Relaxed structures: YV2Ga2

Hydrostatic pressure was applied to YV2Ga2. The atoms and the lattice relaxed at each pressure.

YV2Ga2 (I4/mmm), relaxed in AM05 (VASP):
{"group": "I4/mmm", "cell": {"a": 3.772, "c": 11.956}, "sites": [["Ga", "4e", 0, 0, 0.3947], ["V", "4d", 0, 0.5, 0.25], ["Y", "2a", 0, 0, 0]]}

YV2Ga2 (I4/mmm), relaxed in GAM (VASP):
{"group": "I4/mmm", "cell": {"a": 3.785, "c": 12.321}, "sites": [["Ga", "4e", 0, 0, 0.3958], ["V", "4d", 0, 0.5, 0.25], ["Y", "2a", 0, 0, 0]]}

YV2Ga2 (I4/mmm), relaxed in r2SCAN+SOC (our DFT code):
{"group": "I4/mmm", "cell": {"a": 3.831, "c": 11.923}, "sites": [["Ga", "4e", 0, 0, 0.3938], ["V", "4d", 0, 0.5, 0.25], ["Y", "2a", 0, 0, 0]]}

YV2Ga2 (I4/mmm), relaxed in HISS (our DFT code):
{"group": "I4/mmm", "cell": {"a": 3.816, "c": 11.896}, "sites": [["Ga", "4e", 0, 0, 0.3927], ["V", "4d", 0, 0.5, 0.25], ["Y", "2a", 0, 0, 0]]}

YV2Ga2 (I4/mmm), at 5 GPa, relaxed in r2SCAN (our DFT code):
{"group": "I4/mmm", "cell": {"a": 3.771, "c": 11.821}, "sites": [["Ga", "4e", 0, 0, 0.3946], ["V", "4d", 0, 0.5, 0.25], ["Y", "2a", 0, 0, 0]]}

YV2Ga2 (I4/mmm), at 5 GPa, relaxed in PBEsol (our DFT code):
{"group": "I4/mmm", "cell": {"a": 3.717, "c": 11.844}, "sites": [["Ga", "4e", 0, 0, 0.3953], ["V", "4d", 0, 0.5, 0.25], ["Y", "2a", 0, 0, 0]]}

YV2Ga2 (I4/mmm), at 5 GPa, relaxed in AM05 (VASP):
{"group": "I4/mmm", "cell": {"a": 3.716, "c": 11.852}, "sites": [["Ga", "4e", 0, 0, 0.3954], ["V", "4d", 0, 0.5, 0.25], ["Y", "2a", 0, 0, 0]]}

YV2Ga2 (I4/mmm), at 5 GPa, relaxed in r2SCAN+SOC (our DFT code):
{"group": "I4/mmm", "cell": {"a": 3.771, "c": 11.822}, "sites": [["Ga", "4e", 0, 0, 0.3947], ["V", "4d", 0, 0.5, 0.25], ["Y", "2a", 0, 0, 0]]}

YV2Ga2 (I4/mmm), at 5 GPa, relaxed in HISS (our DFT code):
{"group": "I4/mmm", "cell": {"a": 3.743, "c": 11.868}, "sites": [["Ga", "4e", 0, 0, 0.3939], ["V", "4d", 0, 0.5, 0.25], ["Y", "2a", 0, 0, 0]]}

YV2Ga2 (I4/mmm), at 5 GPa, relaxed in HSE06 (our DFT code):
{"group": "I4/mmm", "cell": {"a": 3.739, "c": 11.952}, "sites": [["Ga", "4e", 0, 0, 0.3945], ["V", "4d", 0, 0.5, 0.25], ["Y", "2a", 0, 0, 0]]}

YV2Ga2 (I4/mmm), at 5 GPa, relaxed in LDA (CP2K):
{"group": "I4/mmm", "cell": {"a": 3.68, "c": 11.758}, "sites": [["Ga", "4e", 0, 0, 0.3956], ["V", "4d", 0, 0.5, 0.25], ["Y", "2a", 0, 0, 0]]}

YV2Ga2 (I4/mmm), at 10 GPa, relaxed in r2SCAN (our DFT code):
{"group": "I4/mmm", "cell": {"a": 3.719, "c": 11.738}, "sites": [["Ga", "4e", 0, 0, 0.3953], ["V", "4d", 0, 0.5, 0.25], ["Y", "2a", 0, 0, 0]]}

YV2Ga2 (I4/mmm), at 10 GPa, relaxed in PBEsol (our DFT code):
{"group": "I4/mmm", "cell": {"a": 3.669, "c": 11.755}, "sites": [["Ga", "4e", 0, 0, 0.3959], ["V", "4d", 0, 0.5, 0.25], ["Y", "2a", 0, 0, 0]]}

YV2Ga2 (I4/mmm), at 10 GPa, relaxed in AM05 (VASP):
{"group": "I4/mmm", "cell": {"a": 3.667, "c": 11.763}, "sites": [["Ga", "4e", 0, 0, 0.396], ["V", "4d", 0, 0.5, 0.25], ["Y", "2a", 0, 0, 0]]}

YV2Ga2 (I4/mmm), at 10 GPa, relaxed in r2SCAN+SOC (our DFT code):
{"group": "I4/mmm", "cell": {"a": 3.719, "c": 11.738}, "sites": [["Ga", "4e", 0, 0, 0.3953], ["V", "4d", 0, 0.5, 0.25], ["Y", "2a", 0, 0, 0]]}

YV2Ga2 (I4/mmm), at 10 GPa, relaxed in HISS (our DFT code):
{"group": "I4/mmm", "cell": {"a": 3.69, "c": 11.8}, "sites": [["Ga", "4e", 0, 0, 0.3948], ["V", "4d", 0, 0.5, 0.25], ["Y", "2a", 0, 0, 0]]}

YV2Ga2 (I4/mmm), at 10 GPa, relaxed in HSE06 (our DFT code):
{"group": "I4/mmm", "cell": {"a": 3.692, "c": 11.846}, "sites": [["Ga", "4e", 0, 0, 0.3951], ["V", "4d", 0, 0.5, 0.25], ["Y", "2a", 0, 0, 0]]}

YV2Ga2 (I4/mmm), at 10 GPa, relaxed in LDA (CP2K):
{"group": "I4/mmm", "cell": {"a": 3.635, "c": 11.676}, "sites": [["Ga", "4e", 0, 0, 0.3961], ["V", "4d", 0, 0.5, 0.25], ["Y", "2a", 0, 0, 0]]}

YV2Ga2 (I4/mmm), at 15 GPa, relaxed in r2SCAN (our DFT code):
{"group": "I4/mmm", "cell": {"a": 3.674, "c": 11.666}, "sites": [["Ga", "4e", 0, 0, 0.3958], ["V", "4d", 0, 0.5, 0.25], ["Y", "2a", 0, 0, 0]]}

YV2Ga2 (I4/mmm), at 15 GPa, relaxed in PBEsol (our DFT code):
{"group": "I4/mmm", "cell": {"a": 3.627, "c": 11.678}, "sites": [["Ga", "4e", 0, 0, 0.3963], ["V", "4d", 0, 0.5, 0.25], ["Y", "2a", 0, 0, 0]]}

YV2Ga2 (I4/mmm), at 15 GPa, relaxed in AM05 (VASP):
{"group": "I4/mmm", "cell": {"a": 3.624, "c": 11.685}, "sites": [["Ga", "4e", 0, 0, 0.3964], ["V", "4d", 0, 0.5, 0.25], ["Y", "2a", 0, 0, 0]]}

YV2Ga2 (I4/mmm), at 15 GPa, relaxed in r2SCAN+SOC (our DFT code):
{"group": "I4/mmm", "cell": {"a": 3.674, "c": 11.664}, "sites": [["Ga", "4e", 0, 0, 0.3958], ["V", "4d", 0, 0.5, 0.25], ["Y", "2a", 0, 0, 0]]}

YV2Ga2 (I4/mmm), at 15 GPa, relaxed in HISS (our DFT code):
{"group": "I4/mmm", "cell": {"a": 3.649, "c": 11.716}, "sites": [["Ga", "4e", 0, 0, 0.3953], ["V", "4d", 0, 0.5, 0.25], ["Y", "2a", 0, 0, 0]]}

YV2Ga2 (I4/mmm), at 15 GPa, relaxed in HSE06 (our DFT code):
{"group": "I4/mmm", "cell": {"a": 3.652, "c": 11.754}, "sites": [["Ga", "4e", 0, 0, 0.3956], ["V", "4d", 0, 0.5, 0.25], ["Y", "2a", 0, 0, 0]]}

YV2Ga2 (I4/mmm), at 15 GPa, relaxed in LDA (CP2K):
{"group": "I4/mmm", "cell": {"a": 3.596, "c": 11.603}, "sites": [["Ga", "4e", 0, 0, 0.3965], ["V", "4d", 0, 0.5, 0.25], ["Y", "2a", 0, 0, 0]]}

YV2Ga2 (I4/mmm), at 20 GPa, relaxed in r2SCAN (our DFT code):
{"group": "I4/mmm", "cell": {"a": 3.634, "c": 11.6}, "sites": [["Ga", "4e", 0, 0, 0.3963], ["V", "4d", 0, 0.5, 0.25], ["Y", "2a", 0, 0, 0]]}

YV2Ga2 (I4/mmm), at 20 GPa, relaxed in PBEsol (our DFT code):
{"group": "I4/mmm", "cell": {"a": 3.589, "c": 11.608}, "sites": [["Ga", "4e", 0, 0, 0.3967], ["V", "4d", 0, 0.5, 0.25], ["Y", "2a", 0, 0, 0]]}

YV2Ga2 (I4/mmm), at 20 GPa, relaxed in AM05 (VASP):
{"group": "I4/mmm", "cell": {"a": 3.587, "c": 11.614}, "sites": [["Ga", "4e", 0, 0, 0.3968], ["V", "4d", 0, 0.5, 0.25], ["Y", "2a", 0, 0, 0]]}

YV2Ga2 (I4/mmm), at 20 GPa, relaxed in GAM (VASP):
{"group": "I4/mmm", "cell": {"a": 3.602, "c": 11.867}, "sites": [["Ga", "4e", 0, 0, 0.3972], ["V", "4d", 0, 0.5, 0.25], ["Y", "2a", 0, 0, 0]]}

YV2Ga2 (I4/mmm), at 20 GPa, relaxed in r2SCAN+SOC (our DFT code):
{"group": "I4/mmm", "cell": {"a": 3.635, "c": 11.598}, "sites": [["Ga", "4e", 0, 0, 0.3963], ["V", "4d", 0, 0.5, 0.25], ["Y", "2a", 0, 0, 0]]}

YV2Ga2 (I4/mmm), at 20 GPa, relaxed in HISS (our DFT code):
{"group": "I4/mmm", "cell": {"a": 3.613, "c": 11.637}, "sites": [["Ga", "4e", 0, 0, 0.3957], ["V", "4d", 0, 0.5, 0.25], ["Y", "2a", 0, 0, 0]]}

YV2Ga2 (I4/mmm), at 20 GPa, relaxed in HSE06 (our DFT code):
{"group": "I4/mmm", "cell": {"a": 3.615, "c": 11.674}, "sites": [["Ga", "4e", 0, 0, 0.396], ["V", "4d", 0, 0.5, 0.25], ["Y", "2a", 0, 0, 0]]}

YV2Ga2 (I4/mmm), at 20 GPa, relaxed in LDA (CP2K):
{"group": "I4/mmm", "cell": {"a": 3.561, "c": 11.536}, "sites": [["Ga", "4e", 0, 0, 0.3969], ["V", "4d", 0, 0.5, 0.25], ["Y", "2a", 0, 0, 0]]}
